Relaxed structures: ScInO3

One point defect at a time was put into ScInO3: O vacancy (site 1 of 2); O vacancy (site 2 of 2); In vacancy (site 2 of 2). The perfect cell has 40 atoms. Its lattice was held, and the atoms relaxed.

ScInO3 (R3), relaxed in HSE06:
{"group": "R3", "cell": {"a": 5.444, "c": 15.057}, "sites": [["In", "3a", 0, 0, 0.2965], ["In", "3a", 0, 0, 0.4983], ["O", "9b", 0.0238, 0.3833, 0.2625], ["O", "9b", 0.0338, 0.682, 0.0725], ["Sc", "3a", 0, 0, 0.002], ["Sc", "3a", 0, 0, 0.6984]]}

ScInO3 (R3), relaxed in r2SCAN+rVV10:
{"group": "R3", "cell": {"a": 5.442, "c": 14.943}, "sites": [["In", "3a", 0, 0, 0.5017], ["In", "3a", 0, 0, 0.7054], ["O", "9b", 0.0162, 0.7002, 0.5936], ["O", "9b", 0.0504, 0.3559, 0.0714], ["Sc", "3a", 0, 0, 0.2999], ["Sc", "3a", 0, 0, 0.998]]}

A neutral O vacancy (site 1 of 2) in ScInO3 (R3), 40-atom cell, relaxed in HSE06:
39
Lattice="5.4442 -3.1432 5.019 0 6.2864 5.019 -5.4442 -3.1432 5.019" pbc="T T T"
Sc 0.017 -0.01 0.041
O -1.09 -1.675 3.965
O 1.995 -0.135 3.997
O -0.936 1.845 3.964
In -0.035 0.058 4.481
Sc -2.724 1.579 5.111
Sc 2.704 1.59 5.067
Sc -2.723 -1.55 5.514
Sc 2.801 -1.562 5.459
Sc -0.007 3.139 5.529
O -1.806 -3.266 6.131
O 3.626 -3.277 6.128
O -4.687 -1.471 6.116
O -1.701 0.079 6.106
O 3.755 0.077 6.131
O 0.925 1.458 6.107
O -1.957 3.257 6.143
O 1.053 4.797 6.115
In 0.263 -0.456 7.311
In 2.696 -4.695 7.508
O -1.121 -4.831 8.988
O 2.018 -3.245 8.97
O -0.915 -1.354 8.976
O -3.848 -0.12 8.961
O 1.63 -0.122 9.005
O -0.709 1.463 8.965
O 4.725 1.485 8.986
O -3.631 3.382 8.977
O 1.79 3.436 9.036
In -2.726 1.554 9.434
In 0.009 -3.141 9.513
In 2.706 1.588 9.499
Sc -0.077 3.054 9.947
Sc -0.012 0.012 10.433
O 0.879 -1.716 11.14
O -1.956 0.11 11.121
O 1.036 1.677 11.109
In -0.017 -3.113 12.537
In -2.725 1.592 12.506

A neutral O vacancy (site 1 of 2) in ScInO3 (R3), 40-atom cell, relaxed in PBEsol:
39
Lattice="5.4353 -3.1381 5.0123 0 6.2761 5.0123 -5.4353 -3.1381 5.0123" pbc="T T T"
Sc 0.017 -0.012 0.04
O -1.099 -1.686 3.952
O 2.014 -0.12 3.989
O -0.933 1.835 3.969
In -0.024 0.041 4.485
Sc -2.716 1.574 5.107
Sc 2.7 1.591 5.072
Sc 2.796 -1.556 5.459
Sc -2.72 -1.549 5.512
Sc -0.005 3.135 5.533
O -1.79 -3.259 6.114
O 3.624 -3.266 6.119
O -4.679 -1.478 6.107
O -1.722 0.08 6.123
O 3.735 0.078 6.137
O 0.937 1.476 6.132
O -1.954 3.243 6.137
O 1.044 4.795 6.109
In 0.238 -0.42 7.305
In 2.688 -4.686 7.491
O -0.688 1.441 8.918
O -1.122 -4.833 8.975
O 2.029 -3.235 8.956
O -0.927 -1.341 8.969
O -3.845 -0.135 8.953
O 1.628 -0.136 8.992
O 4.728 1.482 8.969
O -3.637 3.381 8.958
O 1.776 3.446 9.019
In -2.717 1.549 9.402
In 0.01 -3.133 9.484
In 2.7 1.587 9.468
Sc -0.082 3.038 9.911
Sc -0.006 0.005 10.434
O 0.883 -1.71 11.131
O -1.943 0.111 11.108
O 1.022 1.683 11.09
In -0.016 -3.119 12.52
In -2.719 1.596 12.485

A neutral O vacancy (site 1 of 2) in ScInO3 (R3), 40-atom cell, relaxed in r2SCAN:
39
Lattice="5.4525 -3.148 5.0105 0 6.296 5.0105 -5.4525 -3.148 5.0105" pbc="T T T"
Sc 0.016 -0.011 0.04
O -1.097 -1.683 3.948
O 2.009 -0.124 3.983
O -0.937 1.842 3.962
In -0.029 0.048 4.469
Sc -2.726 1.581 5.105
Sc 2.71 1.595 5.061
Sc -2.729 -1.554 5.519
Sc 2.801 -1.562 5.465
Sc -0.006 3.144 5.539
O -1.803 -3.275 6.114
O 3.631 -3.281 6.121
O -4.695 -1.477 6.11
O -1.71 0.079 6.114
O 3.758 0.079 6.129
O 0.933 1.467 6.119
O -1.962 3.259 6.138
O 1.052 4.808 6.109
In 0.249 -0.434 7.299
In 2.697 -4.701 7.495
In 5.435 0.024 7.51
O -3.854 -0.127 8.945
O -0.7 1.454 8.921
O -1.123 -4.842 8.97
O 2.026 -3.248 8.954
O -0.922 -1.352 8.959
O 1.635 -0.128 8.986
O 4.735 1.487 8.966
O -3.644 3.387 8.955
O 1.788 3.447 9.012
In -2.726 1.556 9.399
In 0.008 -3.145 9.485
In 2.709 1.591 9.467
Sc -0.078 3.054 9.913
Sc -0.008 0.008 10.43
O 0.882 -1.719 11.128
O -1.954 0.114 11.102
O 1.034 1.684 11.088
In -2.727 1.597 12.485

A neutral O vacancy (site 1 of 2) in ScInO3 (R3), 40-atom cell, relaxed in r2SCAN+rVV10:
39
Lattice="5.4422 -3.142 4.9809 0 6.2841 4.9809 -5.4422 -3.142 4.9809" pbc="T T T"
Sc 0.015 -0.011 0.042
O -1.097 -1.682 3.919
O -0.936 1.835 3.939
O 2.011 -0.118 3.952
In -0.024 0.043 4.426
Sc 2.705 1.593 5.034
Sc -2.72 1.576 5.077
Sc 2.788 -1.559 5.445
Sc -2.724 -1.551 5.497
Sc -0.006 3.137 5.52
O -1.794 -3.27 6.079
O 3.625 -3.273 6.091
O -4.687 -1.478 6.081
O -1.71 0.081 6.096
O 3.748 0.08 6.098
O 0.935 1.465 6.1
O -1.961 3.249 6.107
O 1.047 4.8 6.08
In 0.239 -0.421 7.25
In 2.689 -4.692 7.45
In 5.424 0.023 7.466
O -1.12 -4.836 8.914
O 2.024 -3.24 8.903
O -0.924 -1.348 8.901
O -3.847 -0.13 8.893
O 1.633 -0.133 8.926
O -0.691 1.448 8.852
O 4.726 1.485 8.911
O -3.639 3.379 8.9
O 1.784 3.444 8.955
In -2.716 1.551 9.322
In 0.006 -3.139 9.417
In 2.702 1.588 9.394
Sc -0.076 3.051 9.854
Sc -0.007 0.008 10.373
O -1.948 0.113 11.039
O 1.029 1.683 11.025
O 0.882 -1.714 11.068
In -2.718 1.595 12.409

A neutral O vacancy (site 2 of 2) in ScInO3 (R3), 40-atom cell, relaxed in HSE06:
39
Lattice="5.4442 -3.1432 5.019 0 6.2864 5.019 -5.4442 -3.1432 5.019" pbc="T T T"
In 2.689 -1.56 2.497
O 2.016 -0.089 3.931
O -1.094 -1.708 3.958
O -0.923 1.817 3.98
In -0.001 -0.01 4.432
Sc 5.375 -3.147 5.047
Sc 2.711 1.57 5.011
Sc 0.052 -3.154 5.087
Sc -2.629 1.507 5.232
Sc -2.725 -1.611 5.432
Sc 2.757 -1.601 5.515
Sc -0.033 3.176 5.48
O -1.834 -3.328 6.097
O 0.798 -1.47 6.14
O -4.66 -1.439 6.085
O 3.775 0.11 6.114
O 0.889 1.426 6.077
O 1.044 4.806 6.087
O -1.665 0.023 6.166
O -1.903 3.132 6.224
O 3.718 -3.181 6.251
In 0.018 0.029 7.513
O -3.807 -0.098 8.943
In 2.539 1.304 8.88
O -3.653 3.417 8.946
O -1.117 -4.807 8.973
O 2.069 -3.204 8.98
O -0.822 -1.295 9.006
O -0.697 1.424 9.033
O 4.692 1.459 8.961
O 1.848 3.355 9.009
In 0.045 -3.143 9.468
In -2.745 1.621 9.47
Sc -0.099 0.043 10.652
O 0.932 -1.655 11.112
O -2.006 0.039 11.204
O 0.966 1.635 11.217
In 2.743 1.604 12.427
In 0.015 -3.145 12.512

A neutral O vacancy (site 2 of 2) in ScInO3 (R3), 40-atom cell, relaxed in PBEsol:
39
Lattice="5.4353 -3.1381 5.0123 0 6.2761 5.0123 -5.4353 -3.1381 5.0123" pbc="T T T"
O -1.095 -1.72 3.948
O 2.022 -0.085 3.924
O -0.937 1.825 3.971
In -0.004 -0.008 4.413
Sc 5.367 -3.142 5.039
Sc 2.705 1.567 5.006
Sc 0.057 -3.148 5.079
Sc -2.623 1.499 5.229
Sc -2.719 -1.613 5.439
Sc 2.753 -1.599 5.514
Sc -0.035 3.176 5.479
O -1.823 -3.32 6.092
O 0.799 -1.478 6.136
O -4.65 -1.443 6.078
O 3.756 0.112 6.111
O 0.89 1.43 6.068
O 1.037 4.803 6.08
O 3.723 -3.168 6.248
O -1.668 0.021 6.166
O -1.904 3.125 6.214
In 0.033 0.029 7.507
In 2.683 4.714 7.504
O -3.803 -0.111 8.929
In 2.529 1.288 8.872
O -3.658 3.424 8.929
O -1.116 -4.81 8.957
O 2.08 -3.193 8.961
O -0.833 -1.286 8.995
O -0.684 1.426 9.02
O 4.692 1.461 8.954
O 1.841 3.353 9.002
In 0.047 -3.138 9.443
In -2.741 1.619 9.441
Sc -0.103 0.043 10.643
O 0.932 -1.648 11.096
O -2.004 0.027 11.195
O 0.967 1.634 11.195
In 2.739 1.605 12.412
In 0.011 -3.135 12.492

A neutral O vacancy (site 2 of 2) in ScInO3 (R3), 40-atom cell, relaxed in r2SCAN:
39
Lattice="5.4525 -3.148 5.0105 0 6.296 5.0105 -5.4525 -3.148 5.0105" pbc="T T T"
In 2.691 -1.566 2.494
O -1.096 -1.718 3.946
O 2.019 -0.087 3.917
O -0.93 1.826 3.968
In -0.005 -0.009 4.411
Sc 5.384 -3.152 5.036
Sc 2.715 1.572 4.995
Sc 0.056 -3.16 5.078
Sc -2.633 1.509 5.223
Sc -2.727 -1.615 5.441
Sc 2.762 -1.605 5.518
Sc -0.034 3.183 5.483
O -1.834 -3.334 6.091
O 0.8 -1.475 6.133
O -4.667 -1.442 6.075
O 3.775 0.112 6.108
O 0.892 1.431 6.067
O 1.045 4.816 6.079
O -1.666 0.025 6.16
O -1.907 3.134 6.223
O 3.732 -3.181 6.254
In 0.029 0.03 7.506
In 2.542 1.297 8.842
O -3.811 -0.101 8.92
O 4.698 1.466 8.943
O -3.664 3.427 8.926
O -1.119 -4.819 8.952
O 2.079 -3.204 8.957
O -0.83 -1.297 8.986
O -0.694 1.428 9.017
O 1.852 3.354 8.993
In 0.047 -3.149 9.436
In -2.748 1.625 9.438
Sc -0.102 0.043 10.651
O 0.933 -1.658 11.095
O -2.014 0.032 11.191
O 0.965 1.641 11.207
In 2.747 1.608 12.411
In 0.014 -3.147 12.49

A neutral O vacancy (site 2 of 2) in ScInO3 (R3), 40-atom cell, relaxed in r2SCAN+rVV10:
39
Lattice="5.4422 -3.142 4.9809 0 6.2841 4.9809 -5.4422 -3.142 4.9809" pbc="T T T"
O -1.093 -1.721 3.919
O 2.013 -0.087 3.89
O -0.93 1.826 3.94
In -0.01 -0.008 4.371
Sc 5.375 -3.145 5.006
Sc 0.056 -3.155 5.051
Sc -2.631 1.511 5.188
Sc -2.72 -1.611 5.418
Sc 2.757 -1.601 5.495
Sc -0.034 3.177 5.459
O -4.658 -1.44 6.04
O 0.893 1.429 6.035
O 1.042 4.808 6.045
O -1.83 -3.329 6.059
O 0.798 -1.477 6.104
O -1.663 0.027 6.127
O 3.762 0.114 6.079
O 3.735 -3.168 6.232
O -1.902 3.123 6.198
In 0.034 0.029 7.464
In 2.684 4.717 7.459
In 2.54 1.292 8.759
O -1.118 -4.812 8.895
O 2.079 -3.193 8.899
O -0.833 -1.297 8.931
O -3.801 -0.101 8.862
O 4.687 1.467 8.887
O 1.85 3.341 8.942
O -3.662 3.424 8.868
O -0.691 1.424 8.964
In 0.049 -3.145 9.362
In -2.742 1.626 9.366
Sc -2.731 -1.573 9.942
Sc -0.104 0.044 10.601
O 0.933 -1.654 11.034
O -2.013 0.021 11.137
O 0.954 1.642 11.159
In 2.743 1.606 12.335
In 0.015 -3.138 12.413

A neutral In vacancy (site 2 of 2) in ScInO3 (R3), 40-atom cell, spin-polarized, relaxed in HSE06:
{"group": "R3", "cell": {"a": 10.888, "c": 15.057}, "sites": [["In", "3a", 0, 0, 0.4869], ["In", "9b", 0.0032, 0.5038, 0.2933], ["In", "9b", 0.0061, 0.4969, 0.4958], ["O", "9b", 0.0076, 0.171, 0.4135], ["O", "9b", 0.0091, 0.6574, 0.4059], ["O", "9b", 0.0093, 0.1805, 0.7373], ["O", "9b", 0.0253, 0.8447, 0.9287], ["O", "9b", 0.0253, 0.3445, 0.9302], ["O", "9b", 0.1385, 0.6808, 0.9291], ["O", "9b", 0.1574, 0.1408, 0.5926], ["O", "9b", 0.1763, 0.0193, 0.0724], ["Sc", "3a", 0, 0, 0.0041], ["Sc", "3a", 0, 0, 0.6885], ["Sc", "9b", 0.001, 0.4991, 0.7022], ["Sc", "9b", 0.0019, 0.4957, 0.0074]]}

A neutral In vacancy (site 2 of 2) in ScInO3 (R3), 40-atom cell, spin-polarized, relaxed in PBEsol:
{"group": "R3", "cell": {"a": 10.871, "c": 15.037}, "sites": [["In", "3a", 0, 0, 0.4877], ["In", "9b", 0.0022, 0.4967, 0.4966], ["In", "9b", 0.0033, 0.5033, 0.2935], ["O", "9b", 0.0092, 0.6569, 0.4063], ["O", "9b", 0.0092, 0.1814, 0.7372], ["O", "9b", 0.01, 0.1721, 0.4138], ["O", "9b", 0.0245, 0.8473, 0.9278], ["O", "9b", 0.0253, 0.3463, 0.9293], ["O", "9b", 0.1363, 0.6846, 0.9326], ["O", "9b", 0.1565, 0.1393, 0.5921], ["O", "9b", 0.1751, 0.0173, 0.0719], ["Sc", "3a", 0, 0, 0.0063], ["Sc", "3a", 0, 0, 0.6924], ["Sc", "9b", 0.0037, 0.4995, 0.0036], ["Sc", "9b", 0.1674, 0.3354, 0.0346]]}

A neutral In vacancy (site 2 of 2) in ScInO3 (R3), 40-atom cell, spin-polarized, relaxed in r2SCAN:
{"group": "R3", "cell": {"a": 10.905, "c": 15.031}, "sites": [["In", "3a", 0, 0, 0.4878], ["In", "9b", 0.0035, 0.5035, 0.2926], ["In", "9b", 0.0042, 0.4965, 0.4961], ["O", "9b", 0.0088, 0.1714, 0.414], ["O", "9b", 0.0091, 0.6571, 0.4063], ["O", "9b", 0.0094, 0.181, 0.7374], ["O", "9b", 0.025, 0.845, 0.928], ["O", "9b", 0.0253, 0.3455, 0.9296], ["O", "9b", 0.1387, 0.6823, 0.9304], ["O", "9b", 0.1574, 0.1403, 0.5922], ["O", "9b", 0.1758, 0.0187, 0.072], ["Sc", "3a", 0, 0, 0.0044], ["Sc", "3a", 0, 0, 0.6908], ["Sc", "9b", 0.0024, 0.4969, 0.0061], ["Sc", "9b", 0.1658, 0.3337, 0.0359]]}

A neutral In vacancy (site 2 of 2) in ScInO3 (R3), 40-atom cell, spin-polarized, relaxed in r2SCAN+rVV10:
{"group": "R3", "cell": {"a": 10.884, "c": 14.943}, "sites": [["In", "3a", 0, 0, 0.4879], ["In", "9b", 0.0034, 0.4962, 0.496], ["In", "9b", 0.0037, 0.5035, 0.2915], ["O", "9b", 0.0091, 0.172, 0.4148], ["O", "9b", 0.0092, 0.6574, 0.4066], ["O", "9b", 0.0092, 0.1809, 0.7378], ["O", "9b", 0.0251, 0.8449, 0.9276], ["O", "9b", 0.0253, 0.3459, 0.9293], ["O", "9b", 0.1402, 0.682, 0.9305], ["O", "9b", 0.1578, 0.1401, 0.5919], ["O", "9b", 0.1754, 0.0186, 0.0719], ["Sc", "3a", 0, 0, 0.0037], ["Sc", "3a", 0, 0, 0.6916], ["Sc", "9b", 0.0023, 0.4969, 0.0061], ["Sc", "9b", 0.1659, 0.3336, 0.0363]]}
